Computed properties of FeTaSe4 (P-6m2)

FeTaSe4 was modelled from FeTaS4 (P-6m2; itself made from MoS2 by substitution) by replacing S by Se.

How was it computed?
We optimised the atoms and lattice with plane-wave rev-vdW-DF2 in VASP, keeping the symmetry.

Computing times, on virtual CPUs of a shared server
Method | k-points | One run
rev-vdW-DF2 (VASP) | 14×14×3 | 2.5 min on 8 CPUs
One run is the wall time to compute the 6-atom cell from scratch, at fixed geometry with those k-points, plus any analysis of its bands, orbitals and charges, which differs between methods.

The density of states is a broadened average over interpolated bands, and can be 20% or more from the value at the Fermi level itself. The spins were started parallel, and another order may lie lower.

Where are the atoms?
data_FeTaSe4
_symmetry_space_group_name_H-M 'P-6m2'
_symmetry_Int_Tables_number 187
_cell_length_a 3.391
_cell_length_b 3.391
_cell_length_c 12.3
_cell_angle_alpha 90
_cell_angle_beta 90
_cell_angle_gamma 120
loop_
_atom_site_label
_atom_site_fract_x
_atom_site_fract_y
_atom_site_fract_z
Se1 0.6667 0.3333 0.3835
Se2 0.3333 0.6667 0.1383
Fe1 0.3333 0.6667 0.5
Ta1 0.6667 0.3333 0

What does the calculation predict?
Property | rev-vdW-DF2
Formation energy (eV/atom) | −0.515
Spin moment per atom (μB) | 0.25
Volume per atom (Å³) | 20.41
Density of states at E_F (states/eV per atom) | 0.71

It has no band gap in rev-vdW-DF2, and the states at the Fermi level are mainly Fe d, Ta d and Se p.